Relaxed structures: ZnTe

Biaxial strain was applied to ZnTe in the (10-10) plane. Positive strain is tensile. The atoms and the rest of the lattice relaxed, so that the only stress is the imposed one.

ZnTe (P63mc), relaxed in rev-vdW-DF2 (CP2K):
{"group": "P6_3mc", "cell": {"a": 4.361, "c": 7.18}, "sites": [["Te", "2b", "1/3", "2/3", 0.3795], ["Zn", "2b", "1/3", "2/3", 0.0055]]}

ZnTe (P63mc), -2.4% biaxial strain in the (10-10) plane, relaxed in r2SCAN (our DFT code):
{"group": "Cmc2_1", "cell": {"a": 4.209, "b": 7.607, "c": 6.93}, "sites": [["Te", "4a", 0, 0.3396, 0.619], ["Zn", "4a", 0, 0.3321, 0.996]]}

ZnTe (P63mc), -2.4% biaxial strain in the (10-10) plane, relaxed in vdW-DF3-opt1 (Quantum ESPRESSO):
{"group": "Cmc2_1", "cell": {"a": 4.186, "b": 7.578, "c": 6.904}, "sites": [["Te", "4a", 0, 0.3407, 0.6191], ["Zn", "4a", 0, 0.3312, 0.9959]]}

ZnTe (P63mc), -2.4% biaxial strain in the (10-10) plane, relaxed in rev-vdW-DF2 (CP2K):
{"group": "Cmc2_1", "cell": {"a": 4.256, "b": 7.694, "c": 7.008}, "sites": [["Te", "4a", 0, 0.3424, 0.6192], ["Zn", "4a", 0, 0.3287, 0.9958]]}

ZnTe (P63mc), -1.2% biaxial strain in the (10-10) plane, relaxed in r2SCAN (our DFT code):
{"group": "Cmc2_1", "cell": {"a": 4.26, "b": 7.536, "c": 7.015}, "sites": [["Te", "4a", 0, 0.3363, 0.6199], ["Zn", "4a", 0, 0.3328, 0.9951]]}

ZnTe (P63mc), -1.2% biaxial strain in the (10-10) plane, relaxed in PBEsol (our DFT code):
{"group": "Cmc2_1", "cell": {"a": 4.227, "b": 7.48, "c": 6.958}, "sites": [["Te", "4a", 0, 0.3364, 0.6198], ["Zn", "4a", 0, 0.3329, 0.9952]]}

ZnTe (P63mc), -1.2% biaxial strain in the (10-10) plane, relaxed in vdW-DF3-opt1 (Quantum ESPRESSO):
{"group": "Cmc2_1", "cell": {"a": 4.238, "b": 7.501, "c": 6.989}, "sites": [["Te", "4a", 0, 0.3369, 0.6201], ["Zn", "4a", 0, 0.3325, 0.9949]]}

ZnTe (P63mc), -1.2% biaxial strain in the (10-10) plane, relaxed in rev-vdW-DF2 (CP2K):
{"group": "Cmc2_1", "cell": {"a": 4.308, "b": 7.622, "c": 7.094}, "sites": [["Te", "4a", 0, 0.3389, 0.6198], ["Zn", "4a", 0, 0.3297, 0.9952]]}

ZnTe (P63mc), +1.2% biaxial strain in the (10-10) plane, relaxed in r2SCAN (our DFT code):
{"group": "Cmc2_1", "cell": {"a": 4.364, "b": 7.406, "c": 7.186}, "sites": [["Te", "4a", 0, 0.3305, 0.8786], ["Zn", "4a", 0, 0.3338, 0.5064]]}

ZnTe (P63mc), +1.2% biaxial strain in the (10-10) plane, relaxed in PBEsol (our DFT code):
{"group": "Cmc2_1", "cell": {"a": 4.33, "b": 7.344, "c": 7.127}, "sites": [["Te", "4a", 0, 0.3305, 0.6215], ["Zn", "4a", 0, 0.3336, 0.9935]]}

ZnTe (P63mc), +1.2% biaxial strain in the (10-10) plane, relaxed in vdW-DF3-opt1 (Quantum ESPRESSO):
{"group": "Cmc2_1", "cell": {"a": 4.341, "b": 7.361, "c": 7.159}, "sites": [["Te", "4a", 0, 0.3301, 0.8782], ["Zn", "4a", 0, 0.334, 0.5068]]}

ZnTe (P63mc), +1.2% biaxial strain in the (10-10) plane, relaxed in rev-vdW-DF2 (CP2K):
{"group": "Cmc2_1", "cell": {"a": 4.413, "b": 7.484, "c": 7.266}, "sites": [["Te", "4a", 0, 0.3277, 0.879], ["Zn", "4a", 0, 0.337, 0.506]]}

ZnTe (P63mc), +2.4% biaxial strain in the (10-10) plane, relaxed in r2SCAN (our DFT code):
{"group": "Cmc2_1", "cell": {"a": 4.416, "b": 7.347, "c": 7.271}, "sites": [["Te", "4a", 0, 0.3279, 0.622], ["Zn", "4a", 0, 0.3341, 0.993]]}

ZnTe (P63mc), +2.4% biaxial strain in the (10-10) plane, relaxed in PBEsol (our DFT code):
{"group": "Cmc2_1", "cell": {"a": 4.381, "b": 7.282, "c": 7.211}, "sites": [["Te", "4a", 0, 0.3277, 0.8779], ["Zn", "4a", 0, 0.334, 0.5071]]}

ZnTe (P63mc), +2.4% biaxial strain in the (10-10) plane, relaxed in vdW-DF3-opt1 (Quantum ESPRESSO):
{"group": "Cmc2_1", "cell": {"a": 4.392, "b": 7.297, "c": 7.244}, "sites": [["Te", "4a", 0, 0.3273, 0.6224], ["Zn", "4a", 0, 0.3343, 0.9926]]}

ZnTe (P63mc), +2.4% biaxial strain in the (10-10) plane, other dimensions held, relaxed in r2SCAN (our DFT code):
{"group": "Cmc2_1", "cell": {"a": 4.416, "b": 7.469, "c": 7.271}, "sites": [["Te", "4a", 0, 0.3303, 0.6213], ["Zn", "4a", 0, 0.3339, 0.9937]]}

ZnTe (P63mc), +2.4% biaxial strain in the (10-10) plane, other dimensions held, relaxed in PBEsol (our DFT code):
{"group": "Cmc2_1", "cell": {"a": 4.381, "b": 7.41, "c": 7.211}, "sites": [["Te", "4a", 0, 0.3302, 0.8786], ["Zn", "4a", 0, 0.3338, 0.5064]]}

ZnTe (P63mc), +2.4% biaxial strain in the (10-10) plane, other dimensions held, relaxed in vdW-DF3-opt1 (Quantum ESPRESSO):
{"group": "Cmc2_1", "cell": {"a": 4.392, "b": 7.43, "c": 7.244}, "sites": [["Te", "4a", 0, 0.3301, 0.6216], ["Zn", "4a", 0, 0.3338, 0.9934]]}

ZnTe (P63mc), +2.4% biaxial strain in the (10-10) plane, other dimensions held, relaxed in rev-vdW-DF2 (CP2K):
{"group": "Cmc2_1", "cell": {"a": 4.465, "b": 7.553, "c": 7.352}, "sites": [["Te", "4a", 0, 0.3312, 0.6212], ["Zn", "4a", 0, 0.3327, 0.9938]]}
